Crystal record: KGaTe2 (I4/mcm)

KGaTe2 was derived from NaGaTe2 (C2/c) by replacing Na by K.

How was it computed?
HSE06: hybrid DFT (our DFT code), gave the structure
r2SCAN: meta-GGA DFT (our DFT code), relaxed for itself
PET-OMAD-S: machine-learned potential, relaxed for itself
SCAN: meta-GGA DFT (GPAW), at the HSE06 geometry

Computing times, on virtual CPUs of a shared AMD EPYC server
Method | k-points | One run
HSE06 (our DFT code) | 7×7×7 | 62 s on 12 CPUs
r2SCAN (our DFT code) | 7×7×7 | 93 s on 1 CPU
SCAN (GPAW) | 7×7×7 | not given
PET-OMAD-S | n/a | under 1 s on 1 CPU
One run is the wall time to compute the 8-atom cell from scratch, at fixed geometry with those k-points, plus any analysis of its bands, orbitals and charges, which differs between methods.

Spin-orbit coupling is left out of the properties listed below, though the crystal holds Te.

Where are the atoms?
Tetragonal, I4/mcm (No. 140), with a = 8.661 Å, c = 7.012 Å
K 4a (0, 0, 1/4)
Ga 4b (0, 1/2, 1/4)
Te 8h (0.337, 0.163, 0)

Ga has 4 Te at 2.65 Å.

What does the calculation predict?
Property | Method and value
Band gap (eV) | HSE06 gives 1.47, r2SCAN gives 1.02, SCAN gives 1.00
Formation energy (eV/atom) | HSE06 gives −0.816, r2SCAN gives −0.846, PET-OMAD-S gives −0.665
Volume per atom (Å³) | HSE06 gives 32.87, r2SCAN gives 32.59, PET-OMAD-S gives 30.80
Bulk modulus (GPa) | PET-OMAD-S gives 21
Harmonic-mean electron mass (m_e) | r2SCAN gives 0.295, SCAN gives 0.299
Harmonic-mean hole mass (m_e) | r2SCAN gives 0.60, SCAN gives 0.60
Shear modulus (GPa) | PET-OMAD-S gives 14
Debye temperature from elasticity (K) | PET-OMAD-S gives 179
Highest TO phonon at Γ (cm⁻¹) | HSE06 gives 230, r2SCAN gives 227, PET-OMAD-S gives 216

In HSE06 the gap is indirect. Local-orbital PBEsol in the program CP2K disagrees on the band gap, giving 0.41 eV. PBEsol in our DFT code disagrees on the band gap, giving 0.55 eV.

What is known of its stability?
At 0 K, HSE06 finds no imaginary vibration at the zone centre.